ZrCr2Nb2N5 (Imm2)

This crystal was modelled from ZrTi2Nb2N5 (Imm2; itself made from TiN by substitution) by replacing Ti by Cr.

How was it computed?
Structure relaxed by PBE in our DFT code. Also run on that structure: r2SCAN (our DFT code). Relaxed separately: the machine-learned potential PET-OMat-S.

Computing times, on virtual CPUs of a shared Intel Xeon (Granite Rapids) server
Method | k-points | One run
PBE (our DFT code) | 10×10×10 | 3.3 min on 6 CPUs
r2SCAN (our DFT code) | 10×10×10 | 2.9 min on 6 CPUs
PET-OMat-S | n/a | under 1 s on 1 CPU
One run is the wall time to compute the 10-atom cell from scratch, at fixed geometry with those k-points, plus any analysis of its bands, orbitals and charges, which differs between methods.

A machine-learned potential finds that this structure, once disturbed, distorts and gains at least 11 meV per atom. The density of states is a broadened average over interpolated bands, and can be 20% or more from the value at the Fermi level itself. Bulk ZrCr2Nb2N5 was computed with parallel spins. At its relaxed geometry under PBE, the lower of two antiparallel starts ends about 40 meV per magnetic atom lower, so the moment, gap and stability given are not the ground state's.

Where are the atoms?
The crystal is orthorhombic, Imm2 (No. 44), with a = 3.090 Å, b = 4.379 Å, c = 15.328 Å. Its sites are N 2b (0, 1/2, 0.2101), 2b (1/2, 0, 0.2931), 2b (0, 1/2, 0.3906), 2b (0, 1/2, 0.0001), 2b (1/2, 0, 0.1042); Cr 2a (0, 0, 0.2045), 2a (0, 0, 0.7981); Zr 2a (0, 0, 0.6057); Nb 2a (0, 0, 0.9948), 2a (0, 0, 0.3987).

What does the calculation predict?
Method | Formation energy (eV/atom) | Spin moment per atom (μB) | Volume per atom (Å³) | Density of states at E_F (states/eV per atom)
PBE | −0.875 | 0.51 | 10.37 | 0.42
PET-OMat-S | −0.902 | n/a | 10.46 | n/a
r2SCAN | n/a | 0.55 | n/a | 0.34

It has no band gap in PBE, and the states at the Fermi level are mainly Nb d and Cr d. Local-orbital PBE in the program SIESTA disagrees on the formation energy, giving −1.143 eV/atom.

What is known of its stability?
At 0 K, PET-OMat-S finds it unstable, with imaginary vibration at the zone centre (down to 174i cm⁻¹).